Computed properties of Mg4I5Br3 (Cm)

Mg4I5Br3 was modelled from MgBr2 (P-3m1) by replacing 62.5% of the Br by I in an ordered pattern.

We optimised the atoms and lattice with plane-wave PBE+D3(BJ) in VASP, keeping the symmetry. We then ran the hybrid PBE0@PBE (GPAW) on the result. For comparison we relaxed it with the machine-learned potential PET-OMAD-S+D3(BJ).

Computing times, on virtual CPUs of a shared server
Method | k-points | One run
PBE+D3(BJ) (VASP) | 4×4×4 | not given
r2SCAN+rVV10 (VASP) | 4×4×4 | not given
PBE0@PBE (GPAW) | 3×2×2 | 95 s on 4 CPUs
PET-OMAD-S+D3(BJ) | n/a | under 1 s on 1 CPU
One run is the wall time to compute the 12-atom cell from scratch, at fixed geometry with those k-points, plus any analysis of its bands, orbitals and charges, which differs between methods.

Spin-orbit coupling is left out of the properties listed below, though the crystal holds I. The formation energy's elemental references include the Br2 molecule and the I2 molecule.

The crystal is monoclinic (Cm). Its primitive cell in extended XYZ format, in Å:
12
Lattice="-0.0875 0.0505 -6.7119 3.9847 -6.9404 0.1068 -4.0183 -6.9598 0" pbc="T T T"
Mg -0.122 -13.812 -6.569
Mg 1.855 -10.388 -6.569
Mg -2.085 -10.396 -6.627
Mg -0.012 -6.953 0.046
Br -0.143 -11.517 -5.136
Br 1.867 -8.038 -5.175
Br -1.998 -5.806 -1.395
I -2.118 -8.044 -4.94
I -0.12 -4.583 -4.94
I 0.012 -2.327 -1.63
I 0 -9.289 -1.65
I 2.017 -5.795 -1.65

At 0 K, PBE+D3(BJ) finds no imaginary vibration at the zone centre. Its PBE+D3(BJ) energy of mixing from MgBr2 and MgI2 in the P-3m1 structure is +13 meV/atom.

Property | PBE+D3(BJ) | PBE0@PBE | PET-OMAD-S+D3(BJ)
Band gap (eV) | 3.64 | 5.37 | n/a
Formation energy (eV/atom) | −1.494 | n/a | −1.542
Volume per atom (Å³) | 31.10 | n/a | 28.88
Mean static permittivity | 7.0 | n/a | n/a
Bulk modulus (GPa) | 18 | n/a | 24

In PBE+D3(BJ) the gap is direct in this ordered cell; the valence edge is mainly I p.